BaSrZnF6 (Imm2)

This crystal was modelled from Ba2CaF6 (Immm) by replacing 50% of the Ba by Sr in an ordered pattern, then replacing Ca by Zn.

The geometry is from r2SCAN (our DFT code, 500 eV cutoff) under symmetry constraints. Single-point runs followed with G0W0@r2SCAN (VASP). Values from PBEsol (our DFT code) follow a separate relaxation.

Computing times, on virtual CPUs of a shared AMD EPYC server
Method | k-points | One run
r2SCAN (our DFT code) | 6×6×6 | 86 s on 1 CPU
PBEsol (our DFT code) | 6×6×6 | 49 s on 1 CPU
GLLB-SC (GPAW) | 6×6×6 | not given
r2SCAN+rVV10 (VASP) | 6×6×6 | not given
HSE06 (our DFT code) | 4×4×4 | 82 s on 1 CPU
DD-RSH-CAM (our DFT code) | 4×4×4 | 2 min on 1 CPU
G0W0@r2SCAN (VASP) | 4×4×4 | not given
evGW0@r2SCAN (VASP) | 3×3×3 | not given
G0W0+BSE (VASP) | 5×5×5 | not given
One run is the wall time to compute the 9-atom cell from scratch, at fixed geometry with those k-points, plus any analysis of its bands, orbitals and charges, which differs between methods. One run of DD-RSH-CAM (our DFT code) leaves out the run for its permittivity. The time of a method with +BSE in its name includes its semilocal bands and screening, but not the run whose gap it borrows.

A machine-learned potential finds that this structure, once disturbed, distorts and gains at least 74 meV per atom. The G0W0@r2SCAN gap is rough, as its basis and k-mesh aren't fully converged.

{"space_group": "Imm2 (No. 44)", "abc_angstrom": [4.163, 5.707, 11.559], "angles": [90, 90, 90], "sites": [["F", "4d", 0, 0.2826, 0.506], ["F", "4d", 0, 0.2203, 0.8528], ["F", "4d", 0, 0.2429, 0.1417], ["Zn", "2a", 0, 0, 0.0015], ["Sr", "2a", 0, 0, 0.6609], ["Ba", "2a", 0, 0, 0.3365]]}

Method | Band gap (eV) | Formation energy (eV/atom) | Volume per atom (Å³) | Harmonic-mean electron mass (m_e)
r2SCAN | 5.57 | −3.524 | 15.26 | 0.573
G0W0@r2SCAN | 8.13 | n/a | n/a | n/a
PBEsol | 4.81 | −3.252 | 15.05 | 0.574

In r2SCAN the gap is indirect; the valence edge is mainly F p. The self-consistent evGW0@r2SCAN in the program VASP gives a band gap of 8.64 eV. GLLB-SC in the program GPAW disagrees on the harmonic-mean electron mass, giving 0.790 m_e. The hybrid DD-RSH-CAM in our DFT code disagrees on the band gap, giving 10.87 eV. Excitons were added by the Bethe-Salpeter equation (G0W0+BSE, in VASP), on PBEsol bands moved rigidly to the gap of G0W0@r2SCAN. In tests, such excitons' binding energies lay up to 35% above those of published calculations. The ions are held still. In a polar crystal their screening weakens the real binding, at times severalfold if it is well under 1 eV. The equation's k-mesh and limited bands can put its refractive index 5% off, or 10% near the absorption edge. Too narrow a borrowed gap puts the excitons too low by as much, and an index too high. In G0W0+BSE, the lowest direct exciton's binding energy is 1.61 eV, the lowest bright exciton's energy is 7.04 eV and the mean refractive index at 589 nm is 1.55. The binding energy counts from the smallest direct gap, and that exciton is dark or weak.

At 0 K, r2SCAN finds it unstable, with imaginary vibration at the zone centre (down to 134i cm⁻¹).